Relaxed structures: Cs2SnCl6

Biaxial strain was applied to Cs2SnCl6 in the (001) plane. Positive strain is tensile. The atoms and the rest of the lattice relaxed, so that the only stress is the imposed one.

Cs2SnCl6 (Fm-3m), relaxed in PBEsol (CP2K):
{"group": "Fm-3m", "cell": {"a": 10.383}, "sites": [["Cl", "24e", 0, 0, 0.2396], ["Cs", "8c", 0.25, 0.25, 0.25], ["Sn", "4a", 0, 0, 0]]}

Cs2SnCl6 (Fm-3m), -2% biaxial strain in the (001) plane, relaxed in PBE (VASP):
{"group": "I4/mmm", "cell": {"a": 7.439, "c": 10.939}, "sites": [["Cl", "4e", 0, 0, 0.2273], ["Cl", "8h", 0.2349, 0.2349, 0], ["Cs", "4d", 0, 0.5, 0.25], ["Sn", "2a", 0, 0, 0]]}

Cs2SnCl6 (Fm-3m), -2% biaxial strain in the (001) plane, relaxed in PBEsol (CP2K):
{"group": "I4/mmm", "cell": {"a": 7.196, "c": 10.573}, "sites": [["Cl", "4e", 0, 0, 0.2361], ["Cl", "8h", 0.2438, 0.2438, 0], ["Cs", "4d", 0, 0.5, 0.25], ["Sn", "2a", 0, 0, 0]]}

Cs2SnCl6 (Fm-3m), -1% biaxial strain in the (001) plane, relaxed in PBE (VASP):
{"group": "I4/mmm", "cell": {"a": 7.515, "c": 10.836}, "sites": [["Cl", "4e", 0, 0, 0.229], ["Cl", "8h", 0.2328, 0.2328, 0], ["Cs", "4d", 0, 0.5, 0.25], ["Sn", "2a", 0, 0, 0]]}

Cs2SnCl6 (Fm-3m), -1% biaxial strain in the (001) plane, relaxed in PBEsol (CP2K):
{"group": "I4/mmm", "cell": {"a": 7.269, "c": 10.477}, "sites": [["Cl", "4e", 0, 0, 0.2378], ["Cl", "8h", 0.2417, 0.2417, 0], ["Cs", "4d", 0, 0.5, 0.25], ["Sn", "2a", 0, 0, 0]]}

Cs2SnCl6 (Fm-3m), +1% biaxial strain in the (001) plane, relaxed in PBE (VASP):
{"group": "I4/mmm", "cell": {"a": 7.667, "c": 10.635}, "sites": [["Cl", "4e", 0, 0, 0.2326], ["Cl", "8h", 0.2288, 0.2288, 0], ["Cs", "4d", 0, 0.5, 0.25], ["Sn", "2a", 0, 0, 0]]}

Cs2SnCl6 (Fm-3m), +1% biaxial strain in the (001) plane, relaxed in PBEsol (CP2K):
{"group": "I4/mmm", "cell": {"a": 7.416, "c": 10.289}, "sites": [["Cl", "4e", 0, 0, 0.2415], ["Cl", "8h", 0.2375, 0.2375, 0], ["Cs", "4d", 0, 0.5, 0.25], ["Sn", "2a", 0, 0, 0]]}

Cs2SnCl6 (Fm-3m), +2% biaxial strain in the (001) plane, relaxed in PBE (VASP):
{"group": "I4/mmm", "cell": {"a": 7.743, "c": 10.534}, "sites": [["Cl", "4e", 0, 0, 0.2345], ["Cl", "8h", 0.2268, 0.2268, 0], ["Cs", "4d", 0, 0.5, 0.25], ["Sn", "2a", 0, 0, 0]]}

Cs2SnCl6 (Fm-3m), +2% biaxial strain in the (001) plane, relaxed in PBEsol (CP2K):
{"group": "I4/mmm", "cell": {"a": 7.49, "c": 10.194}, "sites": [["Cl", "4e", 0, 0, 0.2434], ["Cl", "8h", 0.2355, 0.2355, 0], ["Cs", "4d", 0, 0.5, 0.25], ["Sn", "2a", 0, 0, 0]]}

Cs2SnCl6 (Fm-3m), +2% biaxial strain in the (001) plane, other dimensions held, relaxed in PBE (VASP):
{"group": "I4/mmm", "cell": {"a": 7.743, "c": 10.735}, "sites": [["Cl", "4e", 0, 0, 0.2306], ["Cl", "8h", 0.2267, 0.2267, 0], ["Cs", "4d", 0, 0.5, 0.25], ["Sn", "2a", 0, 0, 0]]}

Cs2SnCl6 (Fm-3m), +2% biaxial strain in the (001) plane, other dimensions held, relaxed in PBEsol (CP2K):
{"group": "I4/mmm", "cell": {"a": 7.49, "c": 10.384}, "sites": [["Cl", "4e", 0, 0, 0.2394], ["Cl", "8h", 0.2354, 0.2354, 0], ["Cs", "4d", 0, 0.5, 0.25], ["Sn", "2a", 0, 0, 0]]}
